Relaxed structures: Mg3SeTe2

A uniaxial stress strained Mg3SeTe2 along [100]. Positive strain is tensile. Indices refer to the conventional cell of the ordered crystal (Imm2). The atoms and the rest of the lattice relaxed, so that the only stress is the imposed one.

Mg3SeTe2 (Imm2), -1.5% uniaxial strain along [100], relaxed in PBEsol (VASP):
{"group": "Imm2", "cell": {"a": 4.374, "b": 13.316, "c": 6.312}, "sites": [["Mg", "2a", 0, 0, 0.024], ["Mg", "4d", 0, 0.343, 0.9857], ["Se", "2b", 0, 0.5, 0.7473], ["Te", "4d", 0, 0.1649, 0.7536]]}

Mg3SeTe2 (Imm2), +1.5% uniaxial strain along [100], relaxed in PBEsol (VASP):
{"group": "Imm2", "cell": {"a": 4.507, "b": 13.327, "c": 6.173}, "sites": [["Mg", "2a", 0, 0, 0.0279], ["Mg", "4d", 0, 0.3431, 0.9881], ["Se", "2b", 0, 0.5, 0.7441], ["Te", "4d", 0, 0.1648, 0.7509]]}

Mg3SeTe2 (Imm2), +3% uniaxial strain along [100], relaxed in PBEsol (VASP):
{"group": "Imm2", "cell": {"a": 4.574, "b": 13.339, "c": 6.096}, "sites": [["Mg", "2a", 0, 0, 0.03], ["Mg", "4d", 0, 0.3431, 0.9892], ["Se", "2b", 0, 0.5, 0.7425], ["Te", "4d", 0, 0.1647, 0.7496]]}

Mg3SeTe2 (Imm2), +3% uniaxial strain along [100], other dimensions held, relaxed in PBEsol (VASP):
{"group": "Imm2", "cell": {"a": 4.574, "b": 13.32, "c": 6.245}, "sites": [["Mg", "2a", 0, 0, 0.0287], ["Mg", "4d", 0, 0.3431, 0.9896], ["Se", "2b", 0, 0.5, 0.7435], ["Te", "4d", 0, 0.1647, 0.7493]]}
